Hexagonal Y6PdIn2 from first principles

The starting structure is a calculated one from the Alexandria database (agm005814804).

VASP relaxed the cell in r2SCAN, with PBE PAW potentials (Y_sv, Pd, In_d), a 450 eV cutoff, Gaussian smearing of 0.1 eV. That geometry also served for TASK (VASP). A copy was also relaxed with PBEsol (GPAW) and the machine-learned potential MACE-MPA-0.

Computing times, on virtual CPUs of a shared Intel Xeon server
Method | k-points | One run
r2SCAN (VASP) | 4×4×8 | not given
r2SCAN (GPAW) | 4×4×8 | 15 min on 8 CPUs
PBEsol (GPAW) | 4×4×8 | 3.8 min on 4 CPUs
TASK (VASP) | 4×4×8 | not given
MACE-MPA-0 | n/a | under 1 s on 1 CPU
One run is the wall time to compute the 9-atom cell from scratch, at fixed geometry with those k-points, plus any analysis of its bands, orbitals and charges, which differs between methods.

TASK is a meta-GGA for band gaps, whose exchange depends strongly on the kinetic energy density, with LDA correlation. The density of states is a broadened average over interpolated bands, and can be 20% or more from the value at the Fermi level itself. The k-mesh alone can make changes of about 3% in the density of states, so its trend here is hardly resolved.

data_Y6PdIn2
_symmetry_space_group_name_H-M 'P-62m'
_symmetry_Int_Tables_number 189
_cell_length_a 8.766
_cell_length_b 8.766
_cell_length_c 3.831
_cell_angle_alpha 90
_cell_angle_beta 90
_cell_angle_gamma 120
loop_
_atom_site_label
_atom_site_fract_x
_atom_site_fract_y
_atom_site_fract_z
Y1 0 0.3977 0
Y2 0 0.7532 0.5
Pd1 0 0 0
In1 0.3333 0.6667 0.5

Method | Formation energy (eV/atom) | Volume per atom (Å³) | Bulk modulus (GPa) | Density of states at E_F (states/eV per atom)
r2SCAN | −0.528 | 28.33 | n/a | 1.37
PBEsol | −0.472 | 26.81 | n/a | 1.48
MACE-MPA-0 | −0.453 | 28.43 | 42 | n/a
TASK | n/a | n/a | n/a | 1.08

It has no band gap in r2SCAN, and the states at the Fermi level are mainly Y d.

At 0 K, MACE-MPA-0 finds a vibration that is very soft or unstable.